Computed properties of Nb4Cr4Sn (Imm2)

Nb4Cr4Sn was derived from Nb8Sn (I4/mmm) by replacing 50% of the Nb by Cr in an ordered pattern.

How was it computed?
The geometry is from r2SCAN (VASP, 450 eV cutoff) under symmetry constraints. Single-point runs followed with LDA (VASP). Values from PBEsol (Quantum ESPRESSO) and the machine-learned potential PET-OMat-S follow a separate relaxation.

Computing times, on virtual CPUs of a shared AMD EPYC server
Method | k-points | One run
r2SCAN (VASP) | 9×9×9 | not given
r2SCAN (GPAW) | 9×9×9 | 15 min on 8 CPUs
PBEsol (Quantum ESPRESSO) | 9×9×9 | not given
LDA (VASP) | 9×9×9 | not given
PET-OMat-S | n/a | under 1 s on 1 CPU
One run is the wall time to compute the 9-atom cell from scratch, at fixed geometry with those k-points, plus any analysis of its bands, orbitals and charges, which differs between methods.

The properties listed below are for a state with no moment on Cr. The density of states is a broadened average over interpolated bands, and can be 20% or more from the value at the Fermi level itself. A review of the runs doubts the formation energy from r2SCAN (VASP), as the reference from which the result counts may be unsound.

Where are the atoms?
data_Nb4Cr4Sn
_symmetry_space_group_name_H-M 'Imm2'
_symmetry_Int_Tables_number 44
_cell_length_a 3.093
_cell_length_b 9.168
_cell_length_c 9.784
_cell_angle_alpha 90
_cell_angle_beta 90
_cell_angle_gamma 90
loop_
_atom_site_label
_atom_site_fract_x
_atom_site_fract_y
_atom_site_fract_z
Nb1 0 0.338 0.6836
Cr1 0 0.3345 0.3118
Nb2 0 0.3345 0.0002
Cr2 0 0 0.6767
Cr3 0 0 0.3571
Sn1 0 0 0.975

What does the calculation predict?
Method | Formation energy (eV/atom) | Volume per atom (Å³) | Bulk modulus (GPa) | Density of states within 0.4 eV of E_F (states/eV per atom)
r2SCAN | 0.233 | 15.42 | n/a | 0.83
PBEsol | 0.103 | 15.08 | n/a | 0.90
PET-OMat-S | 0.115 | 15.73 | 173 | n/a
LDA | n/a | n/a | n/a | 0.92

It has no band gap in r2SCAN, and the states at the Fermi level are mainly Cr d and Nb d.

What is known of its stability?
At 0 K, PET-OMat-S finds no imaginary vibration in a supercell of 18 atoms. In r2SCAN it is unstable against its elements.